Crystal record: SrCuO4 (P-1)

The starting structure is a calculated one from the Alexandria database (agm005848126).

How was it computed?
Structure relaxed by r2SCAN in our DFT code. Also run on that structure: the hybrid HSE06 (our DFT code). Relaxed separately: PBEsol (our DFT code).

Computing times, on virtual CPUs of a shared Intel Xeon server
Method | k-points | One run
r2SCAN (our DFT code) | 6×5×4 | 2.5 min on 1 CPU
r2SCAN (VASP) | 6×5×4 | not given
PBEsol (our DFT code) | 6×5×4 | 99 s on 1 CPU
r2SCAN+D3(BJ) (our DFT code) | 6×5×4 | 2.5 min on 2 CPUs
HISS (our DFT code) | 3×3×2 | 87 s on 1 CPU
HSE06 (our DFT code) | 3×3×2 | 86 s on 1 CPU
HSE06 (VASP) | 3×3×2 | not given
PBEsol+DMFT (w2dynamics) | 8×6×6 | not given
One run is the wall time to compute the 12-atom cell from scratch, at fixed geometry with those k-points, plus any analysis of its bands, orbitals and charges, which differs between methods. DMFT's k-points and times are for primitive cells, which can have fewer atoms, and one run covers its bands and all the iterations of its loop.

Where are the atoms?
The crystal is triclinic (P-1). Its primitive cell in extended XYZ format, in Å:
12
Lattice="4.4844 -0.0887 -0.0977 0.4333 5.6696 -0.2271 0.3762 1.5247 6.0724" pbc="T T T"
O 0.824 4.768 2.951
O 4.47 2.338 2.796
O 1.55 1.813 4.888
O 3.744 5.293 0.86
O 1.595 3.475 0.469
O 3.699 3.631 5.279
O 2.733 4.227 4.646
O 2.561 2.879 1.102
Cu 1.279 3.259 3.899
Cu 4.015 3.846 1.848
Sr 1.109 0.686 1.296
Sr 4.185 6.419 4.451

Sr has 6 O at 2.45 to 2.64 Å; Cu has 4 O at 1.77 to 1.90 Å.

What is known of its stability?
At 0 K, PBEsol finds no imaginary vibration at the zone centre.

What does the calculation predict?
Property | Method and value
Band gap (eV) | r2SCAN gives 0.95, HSE06 gives 2.14, PBEsol gives 0.79
Formation energy (eV/atom) | r2SCAN gives −1.291, PBEsol gives −1.232
Volume per atom (Å³) | r2SCAN gives 13.03, PBEsol gives 12.91
Bulk modulus (GPa) | PBEsol gives 69
Shear modulus (GPa) | PBEsol gives 27
Debye temperature from elasticity (K) | PBEsol gives 344

In r2SCAN the gap is indirect; the valence edge is mainly O p; the conduction edge is mainly O p. The machine-learned potential MACE-MPA-0 disagrees on the volume per atom, giving 14.10 Å³. Dynamical mean-field theory (PBEsol+DMFT in w2dynamics; U = 9.4 eV and J = 0.98 eV on Cu d; a static U of 8 eV on O p) describes the paramagnet at 600 K. Such results depend on U and J, and a gap is typically 0.6 eV off. The paramagnet is an insulator, whose states are 13% Cu d just below the gap and 28% just above. It has a gap of about 1.2 eV and no large unscreened d moment.